Relaxed structures: Ge2SiH

The hydrogen that caps both faces of a (001) film of Ge2Si was replaced by F, Cl or Br. The film has 24 atoms in its cell. They relaxed, at the in-plane lattice that an earlier step gave it.

A sheet of Ge2SiH, relaxed in PBEsol (GPAW):
24
Lattice="6.8547 0 0 -3.4266 5.9368 0 0 0 23.3642" pbc="T T F"
H 6.215 0.898 6.521
H -0.438 4.941 6.519
H 2.786 3.05 6.593
Ge 6.253 0.941 8.086
Si 2.824 3.01 8.102
Ge -0.513 4.942 8.083
Ge 1.725 1.007 8.832
Ge 5.107 2.97 8.831
Si 1.732 4.917 8.927
Ge 1.696 0.958 11.277
Ge 5.119 2.992 11.277
Si 1.746 4.939 11.28
Ge 4.015 0.955 12.087
Ge 0.583 2.99 12.087
Si 3.962 4.945 12.084
Si 3.976 4.968 14.437
Ge 4.028 0.978 14.533
Ge 0.554 2.941 14.532
Si 6.31 0.938 15.262
Ge 2.881 3.007 15.278
Ge -0.634 4.942 15.281
H -0.506 0.897 16.771
H 2.919 3.049 16.843
H -0.709 4.944 16.846

A sheet of Ge2SiH, with F for the outermost H, relaxed in PBEsol (GPAW):
24
Lattice="6.8547 0 0 -3.4266 5.9368 0 0 0 23.6089" pbc="T T F"
F 6.205 0.872 6.495
F -0.412 4.934 6.488
F 2.78 3.071 6.578
Si 2.822 3.017 8.193
Ge -0.517 4.942 8.249
Ge 6.254 0.941 8.257
Ge 1.737 1.028 8.935
Ge 5.085 2.97 8.937
Si 1.738 4.899 9.061
Ge 1.703 0.965 11.389
Ge 5.114 2.993 11.391
Si 1.744 4.931 11.413
Ge 4.02 0.955 12.218
Ge 0.576 2.983 12.22
Si 3.964 4.953 12.196
Si 3.969 4.985 14.547
Ge 4.049 0.977 14.672
Ge 0.542 2.92 14.674
Si 6.312 0.931 15.415
Ge 2.881 3.007 15.352
Ge -0.631 4.942 15.36
F -0.501 0.876 17.031
F 2.93 3.076 17.114
F -0.735 4.95 17.121

A sheet of Ge2SiH, with Cl for the outermost H, relaxed in PBEsol (GPAW):
24
Lattice="6.8547 0 0 -3.4266 5.9368 0 0 0 24.5078" pbc="T T F"
Cl 6.233 0.932 6.497
Cl -0.475 4.941 6.49
Cl 2.8 3.024 6.572
Si 2.829 3.004 8.628
Ge 6.26 0.951 8.668
Ge -0.525 4.943 8.661
Ge 1.734 1.021 9.402
Ge 5.089 2.973 9.402
Si 1.741 4.903 9.474
Si 1.75 4.935 11.837
Ge 1.698 0.957 11.852
Ge 5.113 2.997 11.853
Ge 4.021 0.95 12.655
Ge 0.582 2.99 12.656
Si 3.958 4.95 12.671
Si 3.967 4.981 15.034
Ge 4.045 0.975 15.106
Ge 0.545 2.927 15.106
Ge 2.875 2.996 15.84
Ge -0.622 4.942 15.847
Si 6.305 0.943 15.88
Cl -0.52 0.923 17.936
Cl 2.901 3.016 18.011
Cl -0.672 4.944 18.017

A sheet of Ge2SiH, with Br for the outermost H, relaxed in PBEsol (GPAW):
24
Lattice="6.8547 0 0 -3.4266 5.9368 0 0 0 24.8674" pbc="T T F"
Br 6.249 0.96 6.513
Br -0.518 4.945 6.507
Br 2.816 3 6.592
Ge 6.262 0.955 8.837
Si 2.832 2.999 8.813
Ge -0.529 4.943 8.832
Ge 1.733 1.018 9.587
Ge 5.093 2.973 9.587
Si 1.741 4.905 9.64
Ge 1.695 0.955 12.036
Ge 5.114 2.998 12.037
Si 1.752 4.936 12.008
Ge 4.02 0.949 12.83
Ge 0.584 2.993 12.831
Si 3.956 4.948 12.859
Si 3.967 4.979 15.227
Ge 4.041 0.975 15.281
Ge 0.547 2.93 15.281
Ge 2.872 2.993 16.03
Ge -0.618 4.942 16.036
Si 6.302 0.948 16.054
Br -0.537 0.948 18.275
Br 2.885 2.988 18.355
Br -0.629 4.94 18.361
